Relaxed structures: In2Ga4PSb5

The amount of Sn in In2Ga4PSb5 was varied, by putting it in place of one Sb atom (site 2 of 5) in cells of 48 and 12 atoms. In each cell the atoms and the lattice relaxed.

In2Ga4PSb5 (P3m1), relaxed in PBEsol+D3(BJ) (GPAW):
{"group": "P3m1", "cell": {"a": 4.273, "c": 21.263}, "sites": [["Ga", "1b", "1/3", "2/3", 0.005], ["Ga", "1b", "1/3", "2/3", 0.6576], ["Ga", "1c", "2/3", "1/3", 0.1698], ["Ga", "1c", "2/3", "1/3", 0.4925], ["In", "1b", "1/3", "2/3", 0.3458], ["In", "1c", "2/3", "1/3", 0.8334], ["P", "1b", "1/3", "2/3", 0.4643], ["Sb", "1b", "1/3", "2/3", 0.1284], ["Sb", "1b", "1/3", "2/3", 0.7806], ["Sb", "1c", "2/3", "1/3", 0.2924], ["Sb", "1c", "2/3", "1/3", 0.6166], ["Sb", "1c", "2/3", "1/3", 0.9636]]}

In2Ga4PSb5 (P3m1), relaxed in SG4 (VASP):
{"group": "P3m1", "cell": {"a": 4.32, "c": 21.463}, "sites": [["Ga", "1b", "1/3", "2/3", 0.0049], ["Ga", "1b", "1/3", "2/3", 0.6571], ["Ga", "1c", "2/3", "1/3", 0.1697], ["Ga", "1c", "2/3", "1/3", 0.4925], ["In", "1b", "1/3", "2/3", 0.3461], ["In", "1c", "2/3", "1/3", 0.8332], ["P", "1b", "1/3", "2/3", 0.4645], ["Sb", "1b", "1/3", "2/3", 0.1285], ["Sb", "1b", "1/3", "2/3", 0.7801], ["Sb", "1c", "2/3", "1/3", 0.2924], ["Sb", "1c", "2/3", "1/3", 0.6167], ["Sb", "1c", "2/3", "1/3", 0.964]]}

Sn substituting for Sb (site 2 of 5) in In2Ga4PSb5 (P3m1), 5% Sn, spin-polarized, relaxed in r2SCAN (our DFT code):
{"group": "P3m1", "cell": {"a": 8.67, "c": 21.676}, "sites": [["Ga", "1a", 0, 0, 0.0074], ["Ga", "1a", 0, 0, 0.6582], ["Ga", "1c", "2/3", "1/3", 0.1678], ["Ga", "1c", "2/3", "1/3", 0.493], ["Ga", "3d", 0.0019, 0.5009, 0.0059], ["Ga", "3d", 0.1635, 0.3269, 0.169], ["Ga", "3d", 0.1664, 0.3327, 0.4928], ["Ga", "3d", 0.5001, 0.0001, 0.6575], ["In", "1a", 0, 0, 0.3448], ["In", "1c", "2/3", "1/3", 0.835], ["In", "3d", 0.1674, 0.3349, 0.834], ["In", "3d", 0.5005, 0.0009, 0.3459], ["P", "1a", 0, 0, 0.4632], ["P", "3d", 0.5003, 0.0005, 0.4639], ["Sb", "1a", 0, 0, 0.7807], ["Sb", "1c", "2/3", "1/3", 0.2908], ["Sb", "1c", "2/3", "1/3", 0.6166], ["Sb", "1c", "2/3", "1/3", 0.9651], ["Sb", "3d", 0.0035, 0.5017, 0.1291], ["Sb", "3d", 0.166, 0.3321, 0.9637], ["Sb", "3d", 0.1665, 0.333, 0.6166], ["Sb", "3d", 0.1678, 0.3355, 0.2913], ["Sb", "3d", 0.5005, 0.001, 0.7799], ["Sn", "1a", 0, 0, 0.1281]]}

Sn substituting for Sb (site 2 of 5) in In2Ga4PSb5 (P3m1), 5% Sn, spin-polarized, relaxed in PBEsol (our DFT code):
{"group": "P3m1", "cell": {"a": 8.627, "c": 21.576}, "sites": [["Ga", "1a", 0, 0, 0.0073], ["Ga", "1a", 0, 0, 0.6582], ["Ga", "1c", "2/3", "1/3", 0.1675], ["Ga", "1c", "2/3", "1/3", 0.4925], ["Ga", "3d", 0.0021, 0.5011, 0.0061], ["Ga", "3d", 0.1633, 0.3265, 0.169], ["Ga", "3d", 0.1663, 0.3326, 0.4923], ["Ga", "3d", 0.5001, 0.0001, 0.6572], ["In", "1a", 0, 0, 0.3449], ["In", "1c", "2/3", "1/3", 0.8355], ["In", "3d", 0.1677, 0.3353, 0.8341], ["In", "3d", 0.5005, 0.0011, 0.3462], ["P", "1a", 0, 0, 0.4634], ["P", "3d", 0.5002, 0.0005, 0.4643], ["Sb", "1a", 0, 0, 0.7807], ["Sb", "1c", "2/3", "1/3", 0.2907], ["Sb", "1c", "2/3", "1/3", 0.6162], ["Sb", "1c", "2/3", "1/3", 0.9655], ["Sb", "3d", 0.004, 0.502, 0.1293], ["Sb", "3d", 0.166, 0.3321, 0.9637], ["Sb", "3d", 0.1664, 0.3328, 0.6163], ["Sb", "3d", 0.1678, 0.3357, 0.2914], ["Sb", "3d", 0.5007, 0.0015, 0.7797], ["Sn", "1a", 0, 0, 0.1281]]}

Sn substituting for Sb (site 2 of 5) in In2Ga4PSb5 (P3m1), 5% Sn, spin-polarized, relaxed in r2SCAN+D3(BJ) (our DFT code):
{"group": "P3m1", "cell": {"a": 8.618, "c": 21.574}, "sites": [["Ga", "1a", 0, 0, 0.0074], ["Ga", "1a", 0, 0, 0.6582], ["Ga", "1c", "2/3", "1/3", 0.1677], ["Ga", "1c", "2/3", "1/3", 0.4929], ["Ga", "3d", 0.0019, 0.501, 0.006], ["Ga", "3d", 0.1634, 0.3268, 0.169], ["Ga", "3d", 0.1663, 0.3327, 0.4926], ["Ga", "3d", 0.5001, 0.0001, 0.6573], ["In", "1a", 0, 0, 0.3449], ["In", "1c", "2/3", "1/3", 0.8353], ["In", "3d", 0.1675, 0.335, 0.8342], ["In", "3d", 0.5005, 0.001, 0.3462], ["P", "1a", 0, 0, 0.4634], ["P", "3d", 0.5003, 0.0005, 0.4642], ["Sb", "1a", 0, 0, 0.7805], ["Sb", "1c", "2/3", "1/3", 0.2906], ["Sb", "1c", "2/3", "1/3", 0.6164], ["Sb", "1c", "2/3", "1/3", 0.9653], ["Sb", "3d", 0.0036, 0.5018, 0.1291], ["Sb", "3d", 0.1661, 0.3321, 0.9637], ["Sb", "3d", 0.1665, 0.3329, 0.6165], ["Sb", "3d", 0.1678, 0.3356, 0.2912], ["Sb", "3d", 0.5006, 0.0011, 0.7796], ["Sn", "1a", 0, 0, 0.128]]}

Sn substituting for Sb (site 2 of 5) in In2Ga4PSb5 (P3m1), 5% Sn, spin-polarized, relaxed in HSE06 (our DFT code):
{"group": "P3m1", "cell": {"a": 8.678, "c": 21.652}, "sites": [["Ga", "1a", 0, 0, 0.0066], ["Ga", "1a", 0, 0, 0.6585], ["Ga", "1c", "2/3", "1/3", 0.1677], ["Ga", "1c", "2/3", "1/3", 0.4934], ["Ga", "3d", 0.0019, 0.501, 0.0052], ["Ga", "3d", 0.1637, 0.3273, 0.1692], ["Ga", "3d", 0.1664, 0.3327, 0.4932], ["Ga", "3d", 0.5001, 0.0002, 0.6578], ["In", "1a", 0, 0, 0.3449], ["In", "1c", "2/3", "1/3", 0.8344], ["In", "3d", 0.1674, 0.3348, 0.8333], ["In", "3d", 0.5006, 0.0011, 0.346], ["P", "1a", 0, 0, 0.4632], ["P", "3d", 0.5003, 0.0006, 0.464], ["Sb", "1a", 0, 0, 0.7811], ["Sb", "1c", "2/3", "1/3", 0.2909], ["Sb", "1c", "2/3", "1/3", 0.6171], ["Sb", "1c", "2/3", "1/3", 0.9646], ["Sb", "3d", 0.0034, 0.5017, 0.1288], ["Sb", "3d", 0.1661, 0.3322, 0.963], ["Sb", "3d", 0.1665, 0.333, 0.6172], ["Sb", "3d", 0.1678, 0.3357, 0.2916], ["Sb", "3d", 0.5005, 0.001, 0.7804], ["Sn", "1a", 0, 0, 0.1275]]}

Sn substituting for Sb (site 2 of 5) in In2Ga4PSb5 (P3m1), 5% Sn, spin-polarized, relaxed in PBE0 (our DFT code):
{"group": "P3m1", "cell": {"a": 8.666, "c": 21.631}, "sites": [["Ga", "1a", 0, 0, 0.0066], ["Ga", "1a", 0, 0, 0.6585], ["Ga", "1c", "2/3", "1/3", 0.1677], ["Ga", "1c", "2/3", "1/3", 0.4934], ["Ga", "3d", 0.0019, 0.501, 0.0052], ["Ga", "3d", 0.1636, 0.3273, 0.1692], ["Ga", "3d", 0.1664, 0.3327, 0.4932], ["Ga", "3d", 0.5001, 0.0002, 0.6578], ["In", "1a", 0, 0, 0.3449], ["In", "1c", "2/3", "1/3", 0.8344], ["In", "3d", 0.1674, 0.3348, 0.8333], ["In", "3d", 0.5006, 0.0011, 0.3461], ["P", "1a", 0, 0, 0.4632], ["P", "3d", 0.5003, 0.0006, 0.464], ["Sb", "1a", 0, 0, 0.7811], ["Sb", "1c", "2/3", "1/3", 0.2909], ["Sb", "1c", "2/3", "1/3", 0.6171], ["Sb", "1c", "2/3", "1/3", 0.9647], ["Sb", "3d", 0.0035, 0.5017, 0.1288], ["Sb", "3d", 0.1661, 0.3322, 0.963], ["Sb", "3d", 0.1665, 0.333, 0.6171], ["Sb", "3d", 0.1678, 0.3357, 0.2916], ["Sb", "3d", 0.5005, 0.001, 0.7804], ["Sn", "1a", 0, 0, 0.1275]]}

Sn substituting for Sb (site 2 of 5) in In2Ga4PSb5 (P3m1), 20% Sn, relaxed in r2SCAN (our DFT code):
12
Lattice="4.3104 0 0 -2.1552 3.7329 0 0 0 21.9048" pbc="T T T"
Ga 0 2.489 0.127
Sn 0 2.489 2.77
Ga 2.155 1.244 3.749
Sb 2.155 1.244 6.386
In 0 2.489 7.621
P 0 2.489 10.177
Ga 2.155 1.244 10.823
Sb 2.155 1.244 13.501
Ga 0 2.489 14.406
Sb 0 2.489 17.051
In 2.155 1.244 18.268
Sb 2.155 1.244 21.071

Sn substituting for Sb (site 2 of 5) in In2Ga4PSb5 (P3m1), 20% Sn, relaxed in PBEsol (our DFT code):
12
Lattice="4.2849 0 0 -2.1425 3.7109 0 0 0 21.8295" pbc="T T T"
Ga 0 2.474 0.136
Sn 0 2.474 2.769
Ga 2.142 1.237 3.732
Sb 2.142 1.237 6.361
In 0 2.474 7.602
P 0 2.474 10.148
Ga 2.142 1.237 10.771
Sb 2.142 1.237 13.442
Ga 0 2.474 14.349
Sb 0 2.474 16.986
In 2.142 1.237 18.217
Sb 2.142 1.237 21.004

Sn substituting for Sb (site 2 of 5) in In2Ga4PSb5 (P3m1), 20% Sn, relaxed in PBEsol+D3(BJ) (GPAW):
12
Lattice="4.23 0 0 -2.115 3.6633 0 0 0 21.6079" pbc="T T T"
Ga 0 2.442 0.14
Sn 0 2.442 2.742
Ga 2.115 1.221 3.69
Sb 2.115 1.221 6.295
In 0 2.442 7.527
P 0 2.442 10.046
Ga 2.115 1.221 10.659
Sb 2.115 1.221 13.3
Ga 0 2.442 14.204
Sb 0 2.442 16.812
In 2.115 1.221 18.041
Sb 2.115 1.221 20.786

Sn substituting for Sb (site 2 of 5) in In2Ga4PSb5 (P3m1), 20% Sn, relaxed in SG4 (VASP):
12
Lattice="4.2723 0 0 -2.1362 3.6999 0 0 0 21.8171" pbc="T T T"
Ga 0 2.467 0.14
Sn 0 2.467 2.768
Ga 2.136 1.233 3.733
Sb 2.136 1.233 6.357
In 0 2.467 7.61
P 0 2.467 10.15
Ga 2.136 1.233 10.758
Sb 2.136 1.233 13.426
Ga 0 2.467 14.333
Sb 0 2.467 16.965
In 2.136 1.233 18.211
Sb 2.136 1.233 20.994

Sn substituting for Sb (site 2 of 5) in In2Ga4PSb5 (P3m1), 20% Sn, relaxed in r2SCAN+D3(BJ) (our DFT code):
12
Lattice="4.2839 0 0 -2.1419 3.71 0 0 0 21.8143" pbc="T T T"
Ga 0 2.473 0.129
Sn 0 2.473 2.758
Ga 2.142 1.237 3.732
Sb 2.142 1.237 6.356
In 0 2.473 7.596
P 0 2.473 10.14
Ga 2.142 1.237 10.776
Sb 2.142 1.237 13.44
Ga 0 2.473 14.343
Sb 0 2.473 16.975
In 2.142 1.237 18.197
Sb 2.142 1.237 20.985
